Relaxed structures: CsHg2GaSe4

Films of CsHg2GaSe4 were cut with (001), (010) or (100) faces. Each has the bulk's composition, and bare surfaces. Indices refer to the conventional cell of the ordered crystal (I222). The in-plane lattice was held at the bulk's, and all atoms relaxed.

CsHg2GaSe4 (I222), relaxed in HSE06:
{"group": "I222", "cell": {"a": 6.689, "b": 8.587, "c": 9.531}, "sites": [["Cs", "2a", 0, 0, 0], ["Ga", "2c", 0, 0, 0.5], ["Hg", "4j", 0, 0.5, 0.1681], ["Se", "8k", 0.2012, 0.1677, 0.3503]]}

CsHg2GaSe4 (I222), relaxed in PBEsol:
{"group": "I222", "cell": {"a": 6.66, "b": 8.276, "c": 9.101}, "sites": [["Cs", "2a", 0, 0, 0], ["Ga", "2c", 0, 0, 0.5], ["Hg", "4j", 0, 0.5, 0.172], ["Se", "8k", 0.2009, 0.1761, 0.3457]]}

The (001) surface of CsHg2GaSe4 (I222), 13.7 Å film, relaxed in HSE06:
24
Lattice="6.6897 0 0 0 8.5879 0 0 0 25.2327" pbc="T T F"
Hg 3.345 0 6.261
Se 1.362 1.446 6.415
Se 5.328 7.142 6.415
Ga 0 0 7.817
Cs 3.345 4.294 7.939
Se 5.348 1.441 9.267
Se 1.342 7.147 9.267
Hg 3.345 0 9.444
Hg 0 4.294 11.013
Se 1.999 2.854 11.191
Se 4.691 5.734 11.191
Cs 0 0 12.616
Ga 3.345 4.294 12.616
Se 4.691 2.854 14.042
Se 1.999 5.734 14.042
Hg 0 4.294 14.22
Hg 3.345 0 15.789
Se 1.342 1.441 15.966
Se 5.348 7.147 15.966
Cs 3.345 4.294 17.294
Ga 0 0 17.416
Se 5.328 1.446 18.818
Se 1.362 7.142 18.818
Hg 3.345 0 18.972

The (001) surface of CsHg2GaSe4 (I222), 13.7 Å film, relaxed in PBEsol:
24
Lattice="6.6599 0 0 0 8.2766 0 0 0 25.2327" pbc="T T F"
Hg 3.33 0 6.577
Se 1.346 1.436 6.658
Se 5.314 6.84 6.658
Ga 0 0 8.066
Cs 3.33 4.138 8.083
Se 5.322 1.465 9.484
Se 1.338 6.812 9.484
Hg 3.33 0 9.672
Hg 0 4.138 11.049
Se 1.996 2.685 11.205
Se 4.664 5.592 11.205
Cs 0 0 12.616
Ga 3.33 4.138 12.616
Se 4.664 2.685 14.028
Se 1.996 5.592 14.028
Hg 0 4.138 14.184
Hg 3.33 0 15.56
Se 1.338 1.465 15.748
Se 5.322 6.812 15.748
Cs 3.33 4.138 17.15
Ga 0 0 17.167
Se 5.314 1.436 18.575
Se 1.346 6.84 18.575
Hg 3.33 0 18.655

The (001) surface of CsHg2GaSe4 (I222), 13.7 Å film, relaxed in r2SCAN:
24
Lattice="6.6986 0 0 0 8.4818 0 0 0 25.2327" pbc="T T F"
Hg 3.349 0 6.441
Se 1.355 1.441 6.559
Se 5.344 7.041 6.559
Ga 0 0 7.961
Cs 3.349 4.241 7.988
Se 5.353 1.457 9.384
Se 1.346 7.025 9.384
Hg 3.349 0 9.573
Hg 0 4.241 11.035
Se 2.006 2.793 11.203
Se 4.693 5.688 11.203
Cs 0 0 12.616
Ga 3.349 4.241 12.616
Se 4.693 2.793 14.029
Se 2.006 5.688 14.029
Hg 0 4.241 14.198
Hg 3.349 0 15.66
Se 1.346 1.457 15.849
Se 5.353 7.025 15.849
Cs 3.349 4.241 17.245
Ga 0 0 17.272
Se 5.344 1.441 18.674
Se 1.355 7.041 18.674
Hg 3.349 0 18.792

The (010) surface of CsHg2GaSe4 (I222), 12.4 Å film, relaxed in HSE06:
24
Lattice="9.5308 0 0 0 6.6897 0 0 0 24.1906" pbc="T T F"
Se 8.077 2.006 6.401
Se 1.454 4.684 6.401
Ga 0 3.345 7.808
Cs 4.765 3.345 7.812
Hg 7.951 0.063 7.899
Hg 1.58 6.626 7.899
Se 1.437 1.992 9.266
Se 8.094 4.698 9.266
Se 6.181 1.35 10.65
Se 3.35 5.34 10.65
Cs 0 0 12.095
Ga 4.765 0 12.095
Hg 3.158 3.345 12.095
Hg 6.373 3.345 12.095
Se 3.35 1.35 13.541
Se 6.181 5.34 13.541
Se 8.094 1.992 14.925
Se 1.437 4.698 14.925
Hg 1.58 0.063 16.292
Hg 7.951 6.626 16.292
Ga 0 3.345 16.383
Cs 4.765 3.345 16.378
Se 1.454 2.006 17.79
Se 8.077 4.684 17.79

The (010) surface of CsHg2GaSe4 (I222), 12.4 Å film, relaxed in PBEsol:
24
Lattice="9.1011 0 0 0 6.6599 0 0 0 24.1906" pbc="T T F"
Se 7.739 1.95 6.555
Se 1.363 4.71 6.555
Cs 4.551 3.33 7.868
Ga 0 3.33 7.992
Hg 7.564 0.065 8.123
Hg 1.537 6.595 8.123
Se 1.457 2.018 9.459
Se 7.645 4.642 9.459
Se 5.925 1.349 10.62
Se 3.176 5.311 10.62
Cs 0 0 12.095
Ga 4.551 0 12.095
Hg 2.981 3.33 12.095
Hg 6.121 3.33 12.095
Se 3.176 1.349 13.57
Se 5.925 5.311 13.57
Se 7.645 2.018 14.732
Se 1.457 4.642 14.732
Hg 1.537 0.065 16.068
Hg 7.564 6.595 16.068
Ga 0 3.33 16.199
Cs 4.551 3.33 16.323
Se 1.363 1.95 17.635
Se 7.739 4.71 17.635

The (010) surface of CsHg2GaSe4 (I222), 12.4 Å film, relaxed in r2SCAN:
24
Lattice="9.3076 0 0 0 6.6986 0 0 0 24.1906" pbc="T T F"
Se 7.923 1.977 6.451
Se 1.385 4.722 6.451
Cs 4.654 3.349 7.795
Ga 0 3.349 7.882
Hg 7.753 0.054 7.983
Hg 1.555 6.645 7.983
Se 1.446 2.018 9.345
Se 7.861 4.68 9.345
Se 6.042 1.354 10.633
Se 3.266 5.345 10.633
Cs 0 0 12.095
Ga 4.654 0 12.095
Hg 3.07 3.349 12.095
Hg 6.238 3.349 12.095
Se 3.266 1.354 13.558
Se 6.042 5.345 13.558
Se 7.861 2.018 14.846
Se 1.446 4.68 14.846
Hg 1.555 0.054 16.208
Hg 7.753 6.645 16.208
Ga 0 3.349 16.308
Cs 4.654 3.349 16.395
Se 1.385 1.977 17.74
Se 7.923 4.722 17.74

The (100) surface of CsHg2GaSe4 (I222), 13.3 Å film, relaxed in HSE06:
32
Lattice="8.5879 0 0 0 9.5308 0 0 0 25.6658" pbc="T T F"
Se 5.996 0.956 6.216
Se 2.592 8.575 6.216
Cs 4.294 4.765 7.289
Ga 4.294 0 7.668
Hg 6.864 2.223 8.114
Hg 1.724 7.307 8.114
Se 3.014 1.578 9.022
Se 5.574 7.953 9.022
Se 6.716 3.793 9.998
Se 1.872 5.738 9.998
Hg 4.358 1.708 11.087
Hg 4.23 7.823 11.087
Ga 0 4.765 11.2
Cs 0 0 11.254
Se 1.348 3.222 12.471
Se 7.24 6.309 12.471
Se 5.642 1.544 13.195
Se 2.946 7.987 13.195
Cs 4.294 4.765 14.412
Ga 4.294 0 14.465
Hg 0.064 3.058 14.579
Hg 8.524 6.473 14.579
Se 2.422 0.972 15.667
Se 6.166 8.559 15.667
Se 7.308 3.188 16.644
Se 1.28 6.343 16.644
Hg 2.57 2.542 17.552
Hg 6.018 6.989 17.552
Ga 0 4.765 17.998
Cs 0 0 18.377
Se 1.702 3.81 19.45
Se 6.886 5.721 19.45

The (100) surface of CsHg2GaSe4 (I222), 13.3 Å film, relaxed in PBEsol:
32
Lattice="8.2766 0 0 0 9.1011 0 0 0 25.6658" pbc="T T F"
Se 5.843 0.914 6.152
Se 2.433 8.187 6.152
Cs 4.138 4.551 7.227
Ga 4.138 0 7.62
Hg 6.649 2.095 8.127
Hg 1.628 7.006 8.127
Se 2.818 1.515 8.996
Se 5.459 7.586 8.996
Se 6.41 3.625 10.029
Se 1.866 5.476 10.029
Hg 4.199 1.656 11.046
Hg 4.077 7.445 11.046
Cs 0 0 11.171
Ga 0 4.551 11.26
Se 1.375 3.042 12.518
Se 6.901 6.059 12.518
Se 5.514 1.509 13.147
Se 2.763 7.592 13.147
Ga 4.138 0 14.405
Cs 4.138 4.551 14.495
Hg 0.061 2.895 14.619
Hg 8.216 6.206 14.619
Se 2.272 0.926 15.637
Se 6.005 8.175 15.637
Se 6.956 3.036 16.669
Se 1.32 6.065 16.669
Hg 2.511 2.455 17.539
Hg 5.766 6.646 17.539
Ga 0 4.551 18.046
Cs 0 0 18.439
Se 1.705 3.637 19.513
Se 6.572 5.464 19.513

The (100) surface of CsHg2GaSe4 (I222), 13.3 Å film, relaxed in r2SCAN:
32
Lattice="8.4818 0 0 0 9.3076 0 0 0 25.6658" pbc="T T F"
Se 5.934 0.949 6.162
Se 2.548 8.358 6.162
Cs 4.241 4.654 7.194
Ga 4.241 0 7.623
Hg 6.796 2.162 8.106
Hg 1.686 7.145 8.106
Se 2.929 1.539 8.986
Se 5.553 7.769 8.986
Se 6.617 3.711 10.008
Se 1.865 5.596 10.008
Hg 4.28 1.674 11.058
Hg 4.202 7.634 11.058
Cs 0 0 11.166
Ga 0 4.654 11.23
Se 1.358 3.134 12.509
Se 7.124 6.173 12.509
Se 5.598 1.519 13.157
Se 2.883 7.788 13.157
Ga 4.241 0 14.436
Cs 4.241 4.654 14.499
Hg 0.039 2.98 14.607
Hg 8.443 6.328 14.607
Se 2.376 0.943 15.658
Se 6.106 8.365 15.658
Se 7.17 3.115 16.68
Se 1.312 6.193 16.68
Hg 2.555 2.492 17.56
Hg 5.927 6.816 17.56
Ga 0 4.654 18.043
Cs 0 0 18.472
Se 1.693 3.705 19.504
Se 6.789 5.603 19.504
